Relaxed structures: Ga4Al3P6As

Biaxial strain was applied to Ga4Al3P6As in the (10-10) plane. Positive strain is tensile. Indices refer to the conventional cell of the ordered crystal (R3m). The atoms and the rest of the lattice relaxed, so that the only stress is the imposed one.

Ga4Al3P6As (R3m), -1% biaxial strain in the (10-10) plane, relaxed in r2SCAN (VASP):
{"group": "Cm", "cell": {"a": 6.763, "b": 3.842, "c": 22.066, "beta": 95.58}, "sites": [["Al", "2a", 0.1439, 0, 0.4299], ["Al", "2a", 0.2162, 0.5, 0.1458], ["Al", "2a", 0.4299, 0, 0.2879], ["As", "2a", 0.0351, 0, 0.1066], ["Ga", "2a", 0.071, 0.5, 0.7131], ["Ga", "2a", 0.2857, 0, 0.8545], ["Ga", "2a", 0.3575, 0.5, 0.5717], ["Ga", "2a", 0.4993, 0.5, 0.9959], ["P", "2a", 0.1064, 0.5, 0.8199], ["P", "2a", 0.1782, 0, 0.5368], ["P", "2a", 0.2504, 0.5, 0.253], ["P", "2a", 0.3201, 0, 0.9614], ["P", "2a", 0.3918, 0.5, 0.6785], ["P", "2a", 0.4644, 0, 0.3951]]}

Ga4Al3P6As (R3m), -1% biaxial strain in the (10-10) plane, relaxed in PBEsol (VASP):
{"group": "Cm", "cell": {"a": 6.757, "b": 3.837, "c": 22.04, "beta": 95.57}, "sites": [["Al", "2a", 0.1443, 0, 0.4303], ["Al", "2a", 0.2158, 0.5, 0.1458], ["Al", "2a", 0.43, 0, 0.2881], ["As", "2a", 0.0344, 0, 0.106], ["Ga", "2a", 0.0716, 0.5, 0.713], ["Ga", "2a", 0.2854, 0, 0.8542], ["Ga", "2a", 0.3582, 0.5, 0.572], ["Ga", "2a", 0.4988, 0.5, 0.9953], ["P", "2a", 0.1061, 0.5, 0.8198], ["P", "2a", 0.1788, 0, 0.5374], ["P", "2a", 0.2503, 0.5, 0.2531], ["P", "2a", 0.3195, 0, 0.961], ["P", "2a", 0.3923, 0.5, 0.6787], ["P", "2a", 0.4646, 0, 0.3954]]}

Ga4Al3P6As (R3m), -0.5% biaxial strain in the (10-10) plane, relaxed in r2SCAN (VASP):
{"group": "Cm", "cell": {"a": 6.742, "b": 3.862, "c": 22.181, "beta": 95.67}, "sites": [["Al", "2a", 0.1437, 0, 0.43], ["Al", "2a", 0.2158, 0.5, 0.1459], ["Al", "2a", 0.4297, 0, 0.288], ["As", "2a", 0.0353, 0, 0.1065], ["Ga", "2a", 0.0709, 0.5, 0.7132], ["Ga", "2a", 0.2851, 0, 0.8546], ["Ga", "2a", 0.3575, 0.5, 0.5718], ["Ga", "2a", 0.4991, 0.5, 0.996], ["P", "2a", 0.1062, 0.5, 0.8198], ["P", "2a", 0.1786, 0, 0.5367], ["P", "2a", 0.2507, 0.5, 0.2528], ["P", "2a", 0.3203, 0, 0.9613], ["P", "2a", 0.3922, 0.5, 0.6784], ["P", "2a", 0.4648, 0, 0.395]]}

Ga4Al3P6As (R3m), -0.5% biaxial strain in the (10-10) plane, relaxed in PBEsol (VASP):
{"group": "Cm", "cell": {"a": 6.735, "b": 3.856, "c": 22.155, "beta": 95.67}, "sites": [["Al", "2a", 0.1439, 0, 0.4304], ["Al", "2a", 0.2156, 0.5, 0.1459], ["Al", "2a", 0.4297, 0, 0.2882], ["As", "2a", 0.0349, 0, 0.1059], ["Ga", "2a", 0.0712, 0.5, 0.7132], ["Ga", "2a", 0.2851, 0, 0.8543], ["Ga", "2a", 0.3578, 0.5, 0.5721], ["Ga", "2a", 0.4986, 0.5, 0.9954], ["P", "2a", 0.1063, 0.5, 0.8197], ["P", "2a", 0.1789, 0, 0.5373], ["P", "2a", 0.2507, 0.5, 0.2529], ["P", "2a", 0.3199, 0, 0.9609], ["P", "2a", 0.3925, 0.5, 0.6786], ["P", "2a", 0.4649, 0, 0.3953]]}

Ga4Al3P6As (R3m), +0.5% biaxial strain in the (10-10) plane, relaxed in r2SCAN (VASP):
{"group": "Cm", "cell": {"a": 6.703, "b": 3.901, "c": 22.412, "beta": 95.86}, "sites": [["Al", "2a", 0.0708, 0.5, 0.7119], ["Al", "2a", 0.2851, 0, 0.854], ["Al", "2a", 0.3567, 0.5, 0.5698], ["As", "2a", 0.4644, 0.5, 0.8937], ["Ga", "2a", 0.0024, 0, 0.0039], ["Ga", "2a", 0.1423, 0, 0.4279], ["Ga", "2a", 0.2153, 0.5, 0.1452], ["Ga", "2a", 0.4292, 0, 0.2867], ["P", "2a", 0.0345, 0.5, 0.6052], ["P", "2a", 0.1069, 0, 0.3217], ["P", "2a", 0.1801, 0.5, 0.0389], ["P", "2a", 0.2487, 0, 0.7474], ["P", "2a", 0.3203, 0.5, 0.4634], ["P", "2a", 0.3932, 0, 0.1804]]}

Ga4Al3P6As (R3m), +0.5% biaxial strain in the (10-10) plane, relaxed in PBEsol (VASP):
{"group": "Cm", "cell": {"a": 6.692, "b": 3.895, "c": 22.385, "beta": 95.87}, "sites": [["Al", "2a", 0.1432, 0, 0.4306], ["Al", "2a", 0.2151, 0.5, 0.146], ["Al", "2a", 0.4292, 0, 0.2883], ["As", "2a", 0.0358, 0, 0.1057], ["Ga", "2a", 0.0706, 0.5, 0.7134], ["Ga", "2a", 0.2846, 0, 0.8545], ["Ga", "2a", 0.357, 0.5, 0.5724], ["Ga", "2a", 0.4983, 0.5, 0.9955], ["P", "2a", 0.1068, 0.5, 0.8195], ["P", "2a", 0.1792, 0, 0.5372], ["P", "2a", 0.2514, 0.5, 0.2527], ["P", "2a", 0.3205, 0, 0.9607], ["P", "2a", 0.3929, 0.5, 0.6784], ["P", "2a", 0.4653, 0, 0.3951]]}

Ga4Al3P6As (R3m), +1% biaxial strain in the (10-10) plane, relaxed in r2SCAN (VASP):
{"group": "Cm", "cell": {"a": 6.684, "b": 3.92, "c": 22.527, "beta": 95.95}, "sites": [["Al", "2a", 0.0712, 0.5, 0.7118], ["Al", "2a", 0.2855, 0, 0.8539], ["Al", "2a", 0.357, 0.5, 0.5698], ["As", "2a", 0.4641, 0.5, 0.8937], ["Ga", "2a", 0.0026, 0, 0.0039], ["Ga", "2a", 0.1424, 0, 0.4278], ["Ga", "2a", 0.2155, 0.5, 0.1451], ["Ga", "2a", 0.4293, 0, 0.2866], ["P", "2a", 0.0344, 0.5, 0.6053], ["P", "2a", 0.1066, 0, 0.3218], ["P", "2a", 0.1799, 0.5, 0.039], ["P", "2a", 0.2486, 0, 0.7474], ["P", "2a", 0.32, 0.5, 0.4634], ["P", "2a", 0.3929, 0, 0.1804]]}

Ga4Al3P6As (R3m), +1% biaxial strain in the (10-10) plane, relaxed in PBEsol (VASP):
{"group": "Cm", "cell": {"a": 6.671, "b": 3.915, "c": 22.501, "beta": 95.96}, "sites": [["Al", "2a", 0.071, 0.5, 0.7116], ["Al", "2a", 0.2851, 0, 0.8539], ["Al", "2a", 0.3572, 0.5, 0.5693], ["As", "2a", 0.4637, 0.5, 0.8943], ["Ga", "2a", 0.0019, 0, 0.0044], ["Ga", "2a", 0.1433, 0, 0.4276], ["Ga", "2a", 0.2156, 0.5, 0.1454], ["Ga", "2a", 0.4297, 0, 0.2865], ["P", "2a", 0.0345, 0.5, 0.605], ["P", "2a", 0.1069, 0, 0.3216], ["P", "2a", 0.1791, 0.5, 0.0394], ["P", "2a", 0.2483, 0, 0.7474], ["P", "2a", 0.3207, 0.5, 0.4629], ["P", "2a", 0.3929, 0, 0.1805]]}

Ga4Al3P6As (R3m), +1% biaxial strain in the (10-10) plane, other dimensions held, relaxed in r2SCAN (VASP):
{"group": "Cm", "cell": {"a": 6.722, "b": 3.92, "c": 22.517, "beta": 95.71}, "sites": [["Al", "2a", 0.1432, 0, 0.4302], ["Al", "2a", 0.2147, 0.5, 0.146], ["Al", "2a", 0.4291, 0, 0.2881], ["As", "2a", 0.0359, 0, 0.1064], ["Ga", "2a", 0.0707, 0.5, 0.7133], ["Ga", "2a", 0.2846, 0, 0.8548], ["Ga", "2a", 0.3575, 0.5, 0.5721], ["Ga", "2a", 0.4974, 0.5, 0.9961], ["P", "2a", 0.1069, 0.5, 0.8196], ["P", "2a", 0.1797, 0, 0.5366], ["P", "2a", 0.2515, 0.5, 0.2526], ["P", "2a", 0.3199, 0, 0.9611], ["P", "2a", 0.3931, 0.5, 0.6782], ["P", "2a", 0.4657, 0, 0.3948]]}

Ga4Al3P6As (R3m), +1% biaxial strain in the (10-10) plane, other dimensions held, relaxed in PBEsol (VASP):
{"group": "Cm", "cell": {"a": 6.713, "b": 3.915, "c": 22.491, "beta": 95.71}, "sites": [["Al", "2a", 0.1431, 0, 0.4306], ["Al", "2a", 0.2148, 0.5, 0.146], ["Al", "2a", 0.4291, 0, 0.2883], ["As", "2a", 0.0359, 0, 0.1058], ["Ga", "2a", 0.0705, 0.5, 0.7134], ["Ga", "2a", 0.2844, 0, 0.8545], ["Ga", "2a", 0.3571, 0.5, 0.5724], ["Ga", "2a", 0.4979, 0.5, 0.9956], ["P", "2a", 0.1069, 0.5, 0.8195], ["P", "2a", 0.1795, 0, 0.5371], ["P", "2a", 0.2515, 0.5, 0.2527], ["P", "2a", 0.3205, 0, 0.9607], ["P", "2a", 0.3931, 0.5, 0.6784], ["P", "2a", 0.4656, 0, 0.395]]}
